Crystal record: LaV2PbO6 (Cmmm)

The starting structure is that of CaPbTi2O6 (Amm2), with Ti replaced by V, and Ca replaced by La.

VASP relaxed the atoms and the lattice in PBE+U, with PBE PAW potentials (O, V_pv, La, Pb_d), a 520 eV cutoff, Gaussian smearing of 0.05 eV, U = 3.25 eV on V d and 6×3×3 k-points along the computed cell's own vectors. r2SCAN was run once at that geometry, with no U, from the same starting spins. The spins are collinear and spin–orbit coupling is left out, so no moment has an orbital part. An atom's moment is the part within a sphere round it, so the atoms' moments needn't add up to the cell's. In a test, such moments on V to Ni lay typically 0.2 to 0.4 μB from measured ordered moments. In a test, a search of spin orders like the one below ended with antiparallel spins for three in four known antiferromagnets, and with parallel ones for seven in eight ferromagnets.

Computing times, on virtual CPUs of a shared server
Method | k-points | Work | Runs | Total CPU time
PBE+U (VASP) | 6×3×3 | 1 cell of 20 atoms, relaxed | 16 | 11 h
r2SCAN (VASP) | 6×3×3 | 1 cell of 20 atoms, fixed geometry | 1 | 5 h
A total includes any relaxation, mostly from another method's geometry, and further runs for band edges, spin states, other properties or references, whose cells and meshes can differ.

A machine-learned potential finds that the relaxed structure, once disturbed, distorts and gains about 23 meV per atom or more. In a metal, r2SCAN tends to overstate moments. The PBE+U formation energy is against the pure elements, each relaxed by the same method but with no U on V. It includes the fitted corrections of Wang et al. (2021) that the Materials Project uses: −0.687 eV for each O and −1.700 eV for each V. In a test on known compounds, such values lay typically 0.05 eV per atom from measured enthalpies, and over 0.18 in one case of ten. It doesn't show whether the crystal is stable against other compounds.

Net spin moment of the 20-atom cell: PBE+U gives 0.00 μB, r2SCAN gives 0.00 μB
Formation energy: PBE+U gives −2.658 eV/atom
Volume: PBE+U gives 12.39 Å³ per atom

In PBE+U the state given has antiparallel spins that cancel, and no gap or one of under 0.1 eV. Its spins started with sizes of 3 μB on V. The cell was doubled to hold this order. The crystal was first relaxed from a start with parallel spins, and two other patterns of signs were then tried at that geometry. The lower lay 17 meV per atom of V below the first state, so it was relaxed in its turn and is the one given. The first had parallel spins, with a net moment of 6.00 μB for this cell. An order that wasn't tried may lie lower. The relaxation kept the symmetry of the atoms and their starting spins. Any distortions of under 0.02 Å were then averaged out. The crystal started in the space group Amm2 and ended in Cmmm. That change may belong to this one state at 0 K, and need not be seen in a sample.

The crystal is orthorhombic (Cmmm). Its 20-atom cell in extended XYZ format, in Å:
20
Lattice="-3.8553 0 0 0 0 -7.999 0 -8.0369 0" pbc="T T T"
O -1.928 -2.384 -3.926
O -1.928 -5.653 -3.926
O 0 -6.028 -5.926
O 0 -2.009 -5.926
O -1.928 0 -5.755
O -1.928 0 -2.097
O -1.928 -6.402 -7.925
O -1.928 -1.635 -7.925
O 0 -2.009 -1.926
O 0 -6.028 -1.926
O -1.928 -4.018 -1.755
O -1.928 -4.018 -6.097
V -1.928 -2.009 -1.926
V -1.928 -6.028 -1.926
V -1.928 -6.028 -5.926
V -1.928 -2.009 -5.926
La 0 0 -7.925
La 0 -4.018 -3.926
Pb 0 0 -3.926
Pb 0 -4.018 -7.925

Spin moments in μB, in the same order of atoms:
PBE+U: −0.01 0.01 0.08 −0.08 0.00 0.00 0.01 −0.01 −0.08 0.08 0.00 0.00 1.47 −1.47 −1.47 1.47 0.00 0.00 0.00 0.00
r2SCAN: 0.00 0.00 0.07 −0.07 0.00 0.00 0.00 0.00 −0.07 0.07 0.00 0.00 1.39 −1.39 −1.39 1.39 0.00 0.00 0.00 0.00